Relaxed structures: RbNbO3

One point defect at a time was put into RbNbO3: Rb vacancy; Rb interstitial. The perfect cell has 30 atoms. Its lattice was held, and the atoms relaxed.

A neutral Rb vacancy in RbNbO3 (P4mm), 30-atom cell, spin-polarized, relaxed in PBE (VASP):
{"group": "C2", "cell": {"a": 10.875, "b": 11.495, "c": 8.598, "beta": 108.43}, "sites": [["Nb", "4c", 0.0836, 0.7175, 0.333], ["Nb", "4c", 0.0839, 0.2257, 0.3361], ["Nb", "4c", 0.2491, 0.2181, 0.9998], ["O", "2b", 0, 0.2773, 0.5], ["O", "2b", 0, 0.7636, 0.5], ["O", "4c", 0.0834, 0.7562, 0.8319], ["O", "4c", 0.0835, 0.2676, 0.833], ["O", "4c", 0.0854, 0.072, 0.3492], ["O", "4c", 0.0872, 0.5623, 0.3389], ["O", "4c", 0.1673, 0.2671, 0.1678], ["O", "4c", 0.1675, 0.7573, 0.1673], ["O", "4c", 0.2482, 0.7709, 0.4989], ["O", "4c", 0.2495, 0.064, 0.9994], ["Rb", "2a", 0, 0.4676, 0], ["Rb", "4c", 0.1585, 0.9651, 0.6789], ["Rb", "4c", 0.1804, 0.4675, 0.6768]]}

A neutral Rb interstitial in RbNbO3 (P4mm), 30-atom cell, relaxed in PBE (VASP):
31
Lattice="-3.8449 -3.8449 -5.7473 3.8449 3.8449 -5.7473 7.6899 -3.8449 0" pbc="T T T"
O 3.888 -2.055 -11.29
Nb 0.074 -0.086 -11.278
O 0.303 -0.034 -9.496
O 3.866 -4.046 -9.037
Rb 5.818 -2.146 -8.891
Rb 1.943 -1.917 -8.372
Rb -1.826 -1.911 -8.288
Rb 9.527 -1.852 -8.305
Rb 6.326 0.632 -7.685
O 5.646 -3.751 -6.531
O 7.525 -1.665 -6.39
O -1.828 -3.954 -6.199
O 1.811 -3.838 -6.199
O 3.734 -1.824 -6.17
O 3.925 1.835 -6.202
O 3.805 -5.883 -6.144
O 1.735 0.156 -5.954
Nb 3.794 -3.866 -5.837
Nb 7.457 -3.571 -5.784
O -0.126 -1.798 -5.795
Nb -0.021 -3.757 -5.477
O 9.646 -0.183 -5.503
Nb 3.709 -0.025 -5.441
O 5.688 -0.069 -5.226
Nb 7.669 -0.083 -5.096
O 3.934 -3.888 -4.06
O 7.16 -3.268 -4.052
O 0.075 -3.706 -3.668
O 3.479 -0.1 -3.651
Rb 1.099 -1.124 -3.251
Rb 5.515 -1.818 -2.564
